Relaxed structures: Y2Sc2O

Hydrostatic pressure was applied to Y2Sc2O. The atoms and the lattice relaxed at each pressure.

Y2Sc2O (P4/mmm), relaxed in r2SCAN (VASP):
{"group": "P4/mmm", "cell": {"a": 5.087, "c": 4.242}, "sites": [["O", "1b", 0, 0, 0.5], ["Sc", "1a", 0, 0, 0], ["Sc", "1c", 0.5, 0.5, 0], ["Y", "2e", 0, 0.5, 0.5]]}

Y2Sc2O (P4/mmm), relaxed in rev-vdW-DF2 (VASP):
{"group": "P4/mmm", "cell": {"a": 4.983, "c": 4.27}, "sites": [["O", "1b", 0, 0, 0.5], ["Sc", "1a", 0, 0, 0], ["Sc", "1c", 0.5, 0.5, 0], ["Y", "2e", 0, 0.5, 0.5]]}

Y2Sc2O (P4/mmm), relaxed in r2SCAN-L (VASP):
{"group": "P4/mmm", "cell": {"a": 5.06, "c": 4.242}, "sites": [["O", "1b", 0, 0, 0.5], ["Sc", "1a", 0, 0, 0], ["Sc", "1c", 0.5, 0.5, 0], ["Y", "2e", 0, 0.5, 0.5]]}

Y2Sc2O (P4/mmm), at 2 GPa, relaxed in r2SCAN (VASP):
{"group": "P4/mmm", "cell": {"a": 5.021, "c": 4.232}, "sites": [["O", "1b", 0, 0, 0.5], ["Sc", "1a", 0, 0, 0], ["Sc", "1c", 0.5, 0.5, 0], ["Y", "2e", 0, 0.5, 0.5]]}

Y2Sc2O (P4/mmm), at 2 GPa, relaxed in PBEsol (Quantum ESPRESSO):
{"group": "P4/mmm", "cell": {"a": 4.89, "c": 4.235}, "sites": [["O", "1b", 0, 0, 0.5], ["Sc", "1a", 0, 0, 0], ["Sc", "1c", 0.5, 0.5, 0], ["Y", "2e", 0, 0.5, 0.5]]}

Y2Sc2O (P4/mmm), at 2 GPa, relaxed in rev-vdW-DF2 (VASP):
{"group": "P4/mmm", "cell": {"a": 4.923, "c": 4.257}, "sites": [["O", "1b", 0, 0, 0.5], ["Sc", "1a", 0, 0, 0], ["Sc", "1c", 0.5, 0.5, 0], ["Y", "2e", 0, 0.5, 0.5]]}

Y2Sc2O (P4/mmm), at 2 GPa, relaxed in r2SCAN-L (VASP):
{"group": "P4/mmm", "cell": {"a": 4.995, "c": 4.234}, "sites": [["O", "1b", 0, 0, 0.5], ["Sc", "1a", 0, 0, 0], ["Sc", "1c", 0.5, 0.5, 0], ["Y", "2e", 0, 0.5, 0.5]]}

Y2Sc2O (P4/mmm), at 4 GPa, relaxed in r2SCAN (VASP):
{"group": "P4/mmm", "cell": {"a": 4.963, "c": 4.222}, "sites": [["O", "1b", 0, 0, 0.5], ["Sc", "1a", 0, 0, 0], ["Sc", "1c", 0.5, 0.5, 0], ["Y", "2e", 0, 0.5, 0.5]]}

Y2Sc2O (P4/mmm), at 4 GPa, relaxed in PBEsol (Quantum ESPRESSO):
{"group": "P4/mmm", "cell": {"a": 4.841, "c": 4.219}, "sites": [["O", "1b", 0, 0, 0.5], ["Sc", "1a", 0, 0, 0], ["Sc", "1c", 0.5, 0.5, 0], ["Y", "2e", 0, 0.5, 0.5]]}

Y2Sc2O (P4/mmm), at 4 GPa, relaxed in rev-vdW-DF2 (VASP):
{"group": "P4/mmm", "cell": {"a": 4.871, "c": 4.242}, "sites": [["O", "1b", 0, 0, 0.5], ["Sc", "1a", 0, 0, 0], ["Sc", "1c", 0.5, 0.5, 0], ["Y", "2e", 0, 0.5, 0.5]]}

Y2Sc2O (P4/mmm), at 4 GPa, relaxed in r2SCAN-L (VASP):
{"group": "P4/mmm", "cell": {"a": 4.938, "c": 4.224}, "sites": [["O", "1b", 0, 0, 0.5], ["Sc", "1a", 0, 0, 0], ["Sc", "1c", 0.5, 0.5, 0], ["Y", "2e", 0, 0.5, 0.5]]}

Y2Sc2O (P4/mmm), at 6 GPa, relaxed in r2SCAN (VASP):
{"group": "P4/mmm", "cell": {"a": 4.911, "c": 4.21}, "sites": [["O", "1b", 0, 0, 0.5], ["Sc", "1a", 0, 0, 0], ["Sc", "1c", 0.5, 0.5, 0], ["Y", "2e", 0, 0.5, 0.5]]}

Y2Sc2O (P4/mmm), at 6 GPa, relaxed in PBEsol (Quantum ESPRESSO):
{"group": "P4/mmm", "cell": {"a": 4.798, "c": 4.202}, "sites": [["O", "1b", 0, 0, 0.5], ["Sc", "1a", 0, 0, 0], ["Sc", "1c", 0.5, 0.5, 0], ["Y", "2e", 0, 0.5, 0.5]]}

Y2Sc2O (P4/mmm), at 6 GPa, relaxed in rev-vdW-DF2 (VASP):
{"group": "P4/mmm", "cell": {"a": 4.826, "c": 4.225}, "sites": [["O", "1b", 0, 0, 0.5], ["Sc", "1a", 0, 0, 0], ["Sc", "1c", 0.5, 0.5, 0], ["Y", "2e", 0, 0.5, 0.5]]}

Y2Sc2O (P4/mmm), at 6 GPa, relaxed in r2SCAN-L (VASP):
{"group": "P4/mmm", "cell": {"a": 4.887, "c": 4.213}, "sites": [["O", "1b", 0, 0, 0.5], ["Sc", "1a", 0, 0, 0], ["Sc", "1c", 0.5, 0.5, 0], ["Y", "2e", 0, 0.5, 0.5]]}

Y2Sc2O (P4/mmm), at 8 GPa, relaxed in r2SCAN (VASP):
{"group": "P4/mmm", "cell": {"a": 4.864, "c": 4.199}, "sites": [["O", "1b", 0, 0, 0.5], ["Sc", "1a", 0, 0, 0], ["Sc", "1c", 0.5, 0.5, 0], ["Y", "2e", 0, 0.5, 0.5]]}

Y2Sc2O (P4/mmm), at 8 GPa, relaxed in rev-vdW-DF2 (VASP):
{"group": "P4/mmm", "cell": {"a": 4.786, "c": 4.209}, "sites": [["O", "1b", 0, 0, 0.5], ["Sc", "1a", 0, 0, 0], ["Sc", "1c", 0.5, 0.5, 0], ["Y", "2e", 0, 0.5, 0.5]]}

Y2Sc2O (P4/mmm), at 8 GPa, relaxed in r2SCAN-L (VASP):
{"group": "P4/mmm", "cell": {"a": 4.842, "c": 4.201}, "sites": [["O", "1b", 0, 0, 0.5], ["Sc", "1a", 0, 0, 0], ["Sc", "1c", 0.5, 0.5, 0], ["Y", "2e", 0, 0.5, 0.5]]}
